Computed properties of PbCd6S7 (R3m)

The starting structure is that of CdS (F-43m), with 1/7 of the Cd replaced by Pb in one ordered arrangement.

Method
Structure relaxed by PBE in the program VASP. Relaxed separately: the machine-learned potential PET-OMat-S and r2SCAN (VASP).

Computing times, on virtual CPUs of a shared server
Method | k-points | One run
PBE (VASP) | 7×7×7 | 2.9 min on 6 CPUs
r2SCAN (VASP) | 7×7×7 | 20 min on 16 CPUs
PET-OMat-S | n/a | under 1 s on 1 CPU
One run is the wall time to compute the 14-atom cell from scratch, at fixed geometry with those k-points, plus any analysis of its bands, orbitals and charges, which differs between methods.

A machine-learned potential finds that this structure, once disturbed, distorts and gains at least 24 meV per atom. Spin-orbit coupling is left out of the properties listed below, though the crystal holds Pb. The formation energy's elemental references include the S8 molecule.

Structure
The crystal is trigonal (R3m). Its primitive cell in fractional coordinates:
a, b, c = 4.218, 4.218, 24.962 Å; α, β, γ = 90°, 94.85°, 120°
S 0.9324 0.9662 0.8986
S 0.5076 0.2538 0.7614
S 0.0831 0.5415 0.6246
S 0.6323 0.8162 0.4485
S 0.2066 0.1033 0.3099
S 0.7819 0.391 0.1729
S 0.3572 0.6786 0.0358
Cd 0.0019 0.001 0.0029
Cd 0.5772 0.2886 0.8657
Cd 0.1526 0.5763 0.7288
Cd 0.276 0.138 0.414
Cd 0.8514 0.4257 0.2772
Cd 0.4267 0.7133 0.14
Pb 0.713 0.8565 0.5696

Properties
Property | Method and value
Band gap (eV) | PBE gives 1.09, r2SCAN gives 1.53
Formation energy (eV/atom) | PBE gives −0.584, PET-OMat-S gives −0.598
Volume per atom (Å³) | PBE gives 27.35, PET-OMat-S gives 27.38, r2SCAN gives 26.66
Harmonic-mean electron mass (m_e) | PBE gives 0.206

In PBE the gap is nearly direct; the valence edge is mainly S p; the conduction edge is mainly Cd s and S s.

Stability
At 0 K, PET-OMat-S finds a vibration that is very soft or unstable.